Relaxed structures: VPt2

Films of VPt2 with (001) faces were cut to different thicknesses. Each has the bulk's composition, and bare surfaces. The in-plane lattice was held at the bulk's, and all atoms relaxed.

The (001) surface of VPt2 (Immm), 16.9 Å film, relaxed in PBE (VASP):
12
Lattice="2.7426 0 0 0 3.8191 0 0 0 28.3506" pbc="T T F"
Pt 0 0 6.534
V 1.371 1.91 7.902
Pt 0 0 9.236
Pt 1.371 1.91 10.724
V 0 0 12.058
Pt 1.371 1.91 13.418
Pt 0 0 14.933
V 1.371 1.91 16.292
Pt 0 0 17.626
Pt 1.371 1.91 19.115
V 0 0 20.448
Pt 1.371 1.91 21.816
